Relaxed structures: YVO4

In YVO4, a fraction x of the Y atoms was replaced by Sc. Every composition used one cell of 12 atoms with 2 of these sites, and the atoms and the lattice relaxed.

YVO4 (I41/amd), relaxed in LDA (ABINIT):
{"group": "I4_1/amd", "origin": 2, "cell": {"a": 7.033, "c": 6.187}, "sites": [["O", "16h", 0, 0.0649, 0.6996], ["V", "4a", 0, 0.25, 0.875], ["Y", "4b", 0, 0.25, 0.375]]}

YScV2O8 (I-4m2), relaxed in SG4 (VASP):
{"group": "I-4m2", "cell": {"a": 6.962, "c": 6.153}, "sites": [["O", "8i", 0, 0.1928, 0.3272], ["O", "8i", 0, 0.3161, 0.9325], ["Sc", "2c", 0, 0.5, 0.25], ["V", "2b", 0, 0, 0.5], ["V", "2d", 0, 0.5, 0.75], ["Y", "2a", 0, 0, 0]]}

YScV2O8 (I-4m2), relaxed in LDA (ABINIT):
{"group": "I-4m2", "cell": {"a": 6.878, "c": 6.087}, "sites": [["O", "8i", 0, 0.1937, 0.327], ["O", "8i", 0, 0.3162, 0.9339], ["Sc", "2c", 0, 0.5, 0.25], ["V", "2b", 0, 0, 0.5], ["V", "2d", 0, 0.5, 0.75], ["Y", "2a", 0, 0, 0]]}

ScVO4 (I41/amd), relaxed in SG4 (VASP):
{"group": "I4_1/amd", "origin": 2, "cell": {"a": 6.784, "c": 6.085}, "sites": [["O", "16h", 0, 0.0566, 0.6961], ["Sc", "4b", 0, 0.25, 0.375], ["V", "4a", 0, 0.25, 0.875]]}
